Tetragonal Lu2WMo from first principles

Lu2WMo was built from Sc2WMo (P4mm) by replacing Sc by Lu.

Structure relaxed by r2SCAN in our DFT code. Relaxed separately: PBEsol (our DFT code).

Computing times, on virtual CPUs of a shared AMD EPYC server
Method | k-points | One run
r2SCAN (our DFT code) | 12×12×5 | 74 s on 1 CPU
PBEsol (our DFT code) | 12×12×5 | 47 s on 1 CPU
r2SCAN-L (VASP) | 12×12×5 | not given
r2SCAN+SOC (our DFT code) | 12×12×5 | 2.5 min on 1 CPU
HSE06 (our DFT code) | 10×10×4 | 78 s on 4 CPUs
PBEsol+DMFT (w2dynamics) | 14×14×6 | not given
One run is the wall time to compute the 4-atom cell from scratch, at fixed geometry with those k-points, plus any analysis of its bands, orbitals and charges, which differs between methods. DMFT's k-points and times are for primitive cells, which can have fewer atoms, and one run covers its bands and all the iterations of its loop.

The plasma energy is the unscreened one, from the bands' slopes on the Fermi surface, which was sampled on a fine grid of its own, and not on the k-mesh. It is not the plasmon's energy, which is shifted by transitions between bands. Among metals that have been measured, Drude fits to optical data mostly come within 10% of such values for simple and noble metals. They are up to about 40% lower for transition metals and their compounds, and lower still for strongly correlated ones. The mean over directions is a root mean square. Spin-orbit coupling can matter with W: in tests on metals with 5d elements, it lowered the plasma energy by 5% typically and 17% at most. The resistivity is only the part that phonons cause in a perfect, ordered crystal, by the Boltzmann equation with harmonic phonons and no thermal expansion. In tests, half of 74 compounds measured 1.1 to 2 times r2SCAN's value, or 1.2 to 2.1 times PBEsol's, in part from their defects. A quarter measured more, carbides often several times as much, and a few about a third less than was computed. Spin-orbit coupling is left out, and can matter with W: in tests with Ta, W, Re, Ir and Pt, leaving it out put the resistivity 4 to 36% low. The mean over directions is the inverse of the mean conductivity, and is near a polycrystal's value.

The crystal is tetragonal, P4mm (No. 99), with a = 3.273 Å, c = 7.996 Å. Its sites are Lu 1a (0, 0, 0.994), 1b (1/2, 1/2, 0.350); Mo 1b (1/2, 1/2, 0.759); W 1a (0, 0, 0.591).

At 0 K, r2SCAN finds no imaginary vibration in a supercell of 128 atoms. In r2SCAN it is unstable against its elements.

Property | Method and value
Formation energy (eV/atom) | r2SCAN gives 0.148, PBEsol gives 0.139
Volume per atom (Å³) | r2SCAN gives 21.42, PBEsol gives 20.72
Resistivity from phonons at 300 K (mean over directions), in μΩ cm | r2SCAN gives 23.3, PBEsol gives 23.2
Drude plasma energy (mean over directions), in eV | r2SCAN gives 4.28, PBEsol gives 4.37

It has no band gap in r2SCAN, and the states at the Fermi level are mainly Lu d, Mo d and W d. It has none in HSE06 either. Dynamical mean-field theory (PBEsol+DMFT in w2dynamics; U = 3.2 eV and J = 0.53 eV on Mo d; no 4f states) describes the paramagnet at 600 K. Such results depend on U and J. The paramagnet is a Fermi liquid. It has a mass enhancement of 1.0 and no large unscreened d moment.